Computed properties of Pb2Cd2SeTe3 (Pm)

The starting structure is that of PbTe (Pnma), with 1/2 of the Pb replaced by Cd and 1/4 of the Te replaced by Se in one ordered arrangement.

Method
The geometry is from r2SCAN (our DFT code, 500 eV cutoff) under symmetry constraints. Single-point runs followed with the hybrid HSE06 (VASP). Values from PBEsol (our DFT code) and the machine-learned potential SevenNet-0 follow a separate relaxation.

Computing times, on virtual CPUs of a shared Intel Xeon server
Method | k-points | One run
r2SCAN (our DFT code) | 4×6×4 | 4.4 min on 1 CPU
PBEsol (our DFT code) | 4×6×4 | 2.7 min on 1 CPU
MS0 (VASP) | 4×6×4 | not given
r2SCAN+rVV10 (our DFT code) | 4×6×4 | 3 min on 1 CPU
HSE06 (VASP) | 2×4×2 | not given
DD-r2SCANH (our DFT code) | 2×4×2 | 2.1 min on 2 CPUs
SevenNet-0 | n/a | under 1 s on 1 CPU
One run is the wall time to compute the 8-atom cell from scratch, at fixed geometry with those k-points, plus any analysis of its bands, orbitals and charges, which differs between methods. One run of DD-r2SCANH (our DFT code) leaves out the run for its permittivity.

Spin-orbit coupling is left out of the properties listed below, though the crystal holds Pb and Te.

Structure
The crystal is monoclinic (Pm). Its primitive cell in extended XYZ format, in Å:
8
Lattice="7.6225 0 1.2359 0 4.4634 0 1.2285 0 8.3977" pbc="T T T"
Se 8.299 2.232 7.049
Cd 7.298 0 5.896
Cd 3.27 2.232 5.163
Te 7.674 0 3.073
Te 4.478 0 6.47
Te 3.831 2.232 2.364
Pb 5.414 0 1.016
Pb 1.534 2.232 0.342

Properties
Property | r2SCAN | HSE06 | PBEsol | SevenNet-0
Band gap (eV) | 1.08 | 1.30 | 0.62 | n/a
Formation energy (eV/atom) | −0.511 | n/a | −0.337 | −0.418
Volume per atom (Å³) | 34.87 | n/a | 33.44 | 35.45
Bulk modulus (GPa) | n/a | n/a | 35 | 25
Harmonic-mean electron mass (m_e) | 0.153 | n/a | 0.109 | n/a
Harmonic-mean hole mass (m_e) | 0.70 | n/a | 0.66 | n/a
Shear modulus (GPa) | n/a | n/a | 12 | 4
Debye temperature from elasticity (K) | n/a | n/a | 139 | 77

In r2SCAN the gap is indirect; the valence edge is mainly Te p.

Stability
At 0 K, r2SCAN finds a vibration that is very soft or unstable, though PBEsol finds no imaginary vibration at the zone centre.